Computed properties of ZrMnCu2 (P4mm)

ZrMnCu2 was derived from ZrTiCu2 (P4mm; itself made from CuZr by substitution) by replacing Ti by Mn.

Structure relaxed by PBEsol in the program GPAW. Also run on that structure: r2SCAN (VASP). Relaxed separately: the machine-learned potential PET-OMat-S.

Computing times, on virtual CPUs of a shared server
Method | k-points | One run
PBEsol (GPAW) | 7×7×3 | 3.7 min on 8 CPUs
r2SCAN (VASP) | 7×7×3 | not given
PET-OMat-S | n/a | under 1 s on 1 CPU
One run is the wall time to compute the 12-atom cell from scratch, at fixed geometry with those k-points, plus any analysis of its bands, orbitals and charges, which differs between methods.

The density of states is a broadened average over interpolated bands, and can be 20% or more from the value at the Fermi level itself. The formation energy's elemental references include antiferromagnetic fcc Mn. Bulk ZrMnCu2 was computed with parallel spins. At its relaxed geometry under PBEsol, one antiparallel start ends about 30 meV per magnetic atom higher, and no other order was tried.

data_ZrMnCu2
_symmetry_space_group_name_H-M 'P4mm'
_symmetry_Int_Tables_number 99
_cell_length_a 4.164
_cell_length_b 4.164
_cell_length_c 10.055
_cell_angle_alpha 90
_cell_angle_beta 90
_cell_angle_gamma 90
loop_
_atom_site_label
_atom_site_fract_x
_atom_site_fract_y
_atom_site_fract_z
Mn1 0 0 0.8391
Mn2 0.5 0.5 0.1485
Mn3 0.5 0.5 0.8416
Cu1 0 0.5 0.9788
Cu2 0 0.5 0.3199
Cu3 0 0.5 0.701
Zr1 0 0 0.1529
Zr2 0 0 0.5164
Zr3 0.5 0.5 0.502

Property | Method and value
Formation energy (eV/atom) | PBEsol gives 0.086, PET-OMat-S gives 0.028
Spin moment per atom (μB) | PBEsol gives 0.80, r2SCAN gives 0.88
Volume per atom (Å³) | PBEsol gives 14.53, PET-OMat-S gives 15.24
Density of states within 0.4 eV of E_F (states/eV per atom) | PBEsol gives 0.88, r2SCAN gives 0.71

It has no band gap in PBEsol, and the states at the Fermi level are mainly Mn d and Zr d.

At 0 K, PET-OMat-S finds a vibration that is very soft or unstable. In PBEsol it is unstable against its elements.